Relaxed structures: BaMg6Ag4

In BaMg6Ag4, a fraction x of the Ag atoms was replaced by Au. Every composition used one cell of 11 atoms with 4 of these sites, and the atoms and the lattice relaxed.

BaMg6Ag3Au (P-6m2), relaxed in PBEsol (VASP):
{"group": "P-6m2", "cell": {"a": 7.907, "c": 4.462}, "sites": [["Ag", "3k", 0.0849, 0.5425, 0.5], ["Au", "1a", 0, 0, 0], ["Ba", "1e", "2/3", "1/3", 0], ["Mg", "3j", 0.1981, 0.3961, 0], ["Mg", "3k", 0.2566, 0.1283, 0.5]]}

BaMg6Ag2Au2 (Amm2), relaxed in PBEsol (VASP):
{"group": "Amm2", "cell": {"a": 4.426, "b": 7.922, "c": 13.627}, "sites": [["Ag", "4e", 0.5, 0.1846, 0.6048], ["Au", "2a", 0, 0, 0.3308], ["Au", "2b", 0.5, 0, 0.7973], ["Ba", "2a", 0, 0, 0.9969], ["Mg", "2a", 0, 0, 0.5295], ["Mg", "2b", 0.5, 0, 0.2031], ["Mg", "4d", 0, 0.1967, 0.737], ["Mg", "4e", 0.5, 0.1939, 0.396]]}

BaMg6AgAu3 (Amm2), relaxed in PBEsol (VASP):
{"group": "Amm2", "cell": {"a": 4.395, "b": 7.884, "c": 13.641}, "sites": [["Ag", "2b", 0.5, 0, 0.2116], ["Au", "2a", 0, 0, 0.6645], ["Au", "4e", 0.5, 0.1966, 0.3977], ["Ba", "2a", 0, 0, 0.9972], ["Mg", "2a", 0, 0, 0.4645], ["Mg", "2b", 0.5, 0, 0.7952], ["Mg", "4d", 0, 0.2066, 0.269], ["Mg", "4e", 0.5, 0.1935, 0.6002]]}

BaMg6Au4 (P-6m2), relaxed in PBEsol (VASP):
{"group": "P-6m2", "cell": {"a": 7.861, "c": 4.364}, "sites": [["Au", "1c", "1/3", "2/3", 0], ["Au", "3k", 0.4072, 0.2036, 0.5], ["Ba", "1a", 0, 0, 0], ["Mg", "3j", 0.5335, 0.0669, 0], ["Mg", "3k", 0.2032, 0.4063, 0.5]]}
